Tetragonal VMn2Al from first principles

This crystal was built from VMn2Al (Fm-3m) by rearranging the Al and V atoms into a pattern of space group P42/mmc.

Structure relaxed by PBE in the program VASP. Relaxed separately: the machine-learned potential MACE-MPA-0.

Computing times, on virtual CPUs of a shared server
Method | k-points | One run
PBE (VASP) | 5×5×5 | 3.5 min on 4 CPUs
r2SCAN (VASP) | 5×5×5 | 3.2 min on 12 CPUs
MACE-MPA-0 | n/a | under 1 s on 1 CPU
One run is the wall time to compute the 16-atom cell from scratch, at fixed geometry with those k-points, plus any analysis of its bands, orbitals and charges, which differs between methods.

The formation energy's elemental references include antiferromagnetic fcc Mn. The spins were started parallel, and another order may lie lower.

The crystal is tetragonal (P42/mmc). Its primitive cell in POSCAR format:
VMn2Al
1.0
-5.8314 0 0
0 0 5.8314
0 5.7968 0
Al V Mn
4 4 8
Direct
0 0 0
0 0.5 0.5
0.5 0.5 0.5
0 0.5 0
0.5 0 0.5
0.5 0.5 0
0.5 0 0
0 0 0.5
0.7432 0.2432 0.25
0.7432 0.7568 0.75
0.2568 0.2432 0.75
0.2568 0.7568 0.25
0.2568 0.7568 0.75
0.2568 0.2432 0.25
0.7432 0.7568 0.25
0.7432 0.2432 0.75

Formation energy (eV/atom): MACE-MPA-0 gives −0.319
Volume per atom (Å³): MACE-MPA-0 gives 12.36
Bulk modulus (GPa): MACE-MPA-0 gives 173

A sample of this composition has been made, with a cell that fits Fm-3m (quoted by Li et al., 2020).

At 0 K, MACE-MPA-0 finds no imaginary vibration at the zone centre. In PBE another ordering, of space group Fm-3m, lies 36 meV/atom lower.